Trigonal Ti5NbCN5 from first principles

The starting structure is that of TiN (Fm-3m), with 1/6 of the N replaced by C and 1/6 of the Ti replaced by Nb in one ordered arrangement.

The geometry is from r2SCAN (our DFT code, 500 eV cutoff) under symmetry constraints. Values from the hybrid HSE06 (our DFT code) and PBEsol (our DFT code) follow a separate relaxation.

Computing times, on virtual CPUs of a shared AMD EPYC server
Method | k-points | One run
r2SCAN (our DFT code) | 13×13×2 | 67 s on 1 CPU
r2SCAN (VASP) | 13×13×2 | not given
PBEsol (our DFT code) | 13×13×2 | 41 s on 1 CPU
r2SCAN+D3(BJ)-ATM (our DFT code) | 13×13×2 | 43 s on 1 CPU
HSE06 (our DFT code) | 12×12×2 | 75 s on 6 CPUs
HSE03 (our DFT code) | 12×12×2 | 74 s on 6 CPUs
One run is the wall time to compute the 12-atom cell from scratch, at fixed geometry with those k-points, plus any analysis of its bands, orbitals and charges, which differs between methods.

The formation energy's elemental references include diamond-cubic C. HSE06 tends to make a metal's bands too wide and its moments too large, so a GGA is often nearer to measurement. The density of states is a broadened average over interpolated bands, and can be 20% or more from the value at the Fermi level itself.

data_Ti5NbCN5
_symmetry_space_group_name_H-M 'P3m1'
_symmetry_Int_Tables_number 156
_cell_length_a 3.016
_cell_length_b 3.016
_cell_length_c 14.92
_cell_angle_alpha 90
_cell_angle_beta 90
_cell_angle_gamma 120
loop_
_atom_site_label
_atom_site_fract_x
_atom_site_fract_y
_atom_site_fract_z
C1 0 0 0.2487
N1 0.6667 0.3333 0.0817
N2 0.3333 0.6667 0.4165
N3 0.6667 0.3333 0.5754
N4 0 0 0.7578
N5 0.3333 0.6667 0.9195
Ti1 0 0 0.0005
Ti2 0.3333 0.6667 0.1675
Ti3 0.6667 0.3333 0.3304
Ti4 0 0 0.4975
Ti5 0.6667 0.3333 0.8386
Nb1 0.3333 0.6667 0.6659

Property | r2SCAN | HSE06 | PBEsol
Formation energy (eV/atom) | −1.677 | −1.593 | −1.648
Volume per atom (Å³) | 9.80 | 9.62 | 9.60
Bulk modulus (GPa) | n/a | n/a | 299
Density of states within 0.4 eV of E_F (states/eV per atom) | 0.38 | 0.28 | 0.38

It has no band gap in r2SCAN, and the states at the Fermi level are mainly Ti d. It has none in HSE06 or HSE03 either. The tight-binding model GFN1-xTB disagrees on the volume per atom, giving 8.68 Å³.

At 0 K, PBEsol finds an imaginary vibration in a supercell of 600 atoms, which may only come from too few k-points.